Relaxed structures: Ba2SrS3

In Ba2SrS3, a fraction x of the S atoms was replaced by Te. Every composition used one cell of 12 atoms with 6 of these sites, and the atoms and the lattice relaxed.

Ba2SrTeS2 (Cm), relaxed in PBEsol:
{"group": "Cm", "cell": {"a": 23.563, "b": 4.529, "c": 7.91, "beta": 109.57}, "sites": [["Ba", "2a", 0.1634, 0, 0.83], ["Ba", "2a", 0.1644, 0.5, 0.329], ["Ba", "2a", 0.3361, 0.5, 0.1894], ["Ba", "2a", 0.3478, 0, 0.6634], ["S", "2a", 0.0769, 0, 0.4072], ["S", "2a", 0.2501, 0, 0.252], ["S", "2a", 0.4186, 0, 0.092], ["S", "2a", 0.4253, 0.5, 0.5832], ["Sr", "2a", 0.4915, 0.5, 0.018], ["Sr", "2a", 0.499, 0, 0.4774], ["Te", "2a", 0.0707, 0.5, 0.9062], ["Te", "2a", 0.256, 0.5, 0.7522]]}

Ba2SrTeS2 (Cm), relaxed in r2SCAN:
{"group": "Cm", "cell": {"a": 23.927, "b": 4.597, "c": 8.03, "beta": 109.54}, "sites": [["Ba", "2a", 0.1525, 0.5, 0.3368], ["Ba", "2a", 0.1638, 0, 0.8114], ["Ba", "2a", 0.3355, 0, 0.671], ["Ba", "2a", 0.3366, 0.5, 0.17], ["S", "2a", 0.0753, 0, 0.4179], ["S", "2a", 0.0806, 0.5, 0.9071], ["S", "2a", 0.2497, 0.5, 0.748], ["S", "2a", 0.4235, 0.5, 0.593], ["Sr", "2a", 0.0011, 0.5, 0.5219], ["Sr", "2a", 0.008, 0, 0.9813], ["Te", "2a", 0.2443, 0, 0.2481], ["Te", "2a", 0.4291, 0, 0.0936]]}

Ba4Sr2Te3S3 (Cm), relaxed in PBEsol:
{"group": "Cm", "cell": {"a": 23.923, "b": 4.608, "c": 8.036, "beta": 109.6}, "sites": [["Ba", "2a", 0.1558, 0, 0.8555], ["Ba", "2a", 0.1717, 0.5, 0.3055], ["Ba", "2a", 0.3336, 0, 0.6711], ["Ba", "2a", 0.3378, 0.5, 0.1643], ["S", "2a", 0.0749, 0.5, 0.9158], ["S", "2a", 0.2541, 0, 0.2491], ["S", "2a", 0.4215, 0, 0.0878], ["Sr", "2a", 0.002, 0.5, 0.4934], ["Sr", "2a", 0.4982, 0.5, 0.0065], ["Te", "2a", 0.0843, 0, 0.4125], ["Te", "2a", 0.243, 0.5, 0.7486], ["Te", "2a", 0.4231, 0.5, 0.59]]}

Ba4Sr2Te3S3 (Cm), relaxed in r2SCAN:
{"group": "Cm", "cell": {"a": 24.31, "b": 4.679, "c": 8.159, "beta": 109.55}, "sites": [["Ba", "2a", 0.1623, 0, 0.8351], ["Ba", "2a", 0.1661, 0.5, 0.3287], ["Ba", "2a", 0.3286, 0, 0.6934], ["Ba", "2a", 0.3439, 0.5, 0.1455], ["S", "2a", 0.0783, 0.5, 0.912], ["S", "2a", 0.2465, 0.5, 0.7513], ["S", "2a", 0.4246, 0, 0.0836], ["Sr", "2a", 0.0017, 0, 0.9941], ["Sr", "2a", 0.4983, 0, 0.5072], ["Te", "2a", 0.0767, 0, 0.4098], ["Te", "2a", 0.2561, 0, 0.2506], ["Te", "2a", 0.4168, 0.5, 0.5886]]}

Ba4Sr2Te5S (Cm), relaxed in PBEsol:
{"group": "Cm", "cell": {"a": 24.734, "b": 4.746, "c": 8.243, "beta": 109.36}, "sites": [["Ba", "2a", 0.1567, 0.5, 0.9775], ["Ba", "2a", 0.1607, 0, 0.5076], ["Ba", "2a", 0.3339, 0.5, 0.4942], ["Ba", "2a", 0.3382, 0, 0.0114], ["S", "2a", 0.0783, 0, 0.7456], ["Sr", "2a", 0.0035, 0, 0.9865], ["Sr", "2a", 0.0066, 0.5, 0.521], ["Te", "2a", 0.0777, 0.5, 0.2447], ["Te", "2a", 0.2447, 0, 0.2425], ["Te", "2a", 0.2504, 0.5, 0.7529], ["Te", "2a", 0.4221, 0, 0.7531], ["Te", "2a", 0.4273, 0.5, 0.2629]]}

Ba4Sr2Te5S (Cm), relaxed in r2SCAN:
{"group": "Cm", "cell": {"a": 25.147, "b": 4.825, "c": 8.376, "beta": 109.38}, "sites": [["Ba", "2a", 0.1569, 0.5, 0.9782], ["Ba", "2a", 0.1607, 0, 0.5073], ["Ba", "2a", 0.334, 0.5, 0.4948], ["Ba", "2a", 0.3381, 0, 0.0108], ["S", "2a", 0.0781, 0, 0.7456], ["Sr", "2a", 0.0034, 0, 0.987], ["Sr", "2a", 0.0063, 0.5, 0.5199], ["Te", "2a", 0.0777, 0.5, 0.2446], ["Te", "2a", 0.2451, 0, 0.243], ["Te", "2a", 0.2501, 0.5, 0.7526], ["Te", "2a", 0.4226, 0, 0.7536], ["Te", "2a", 0.4269, 0.5, 0.2627]]}
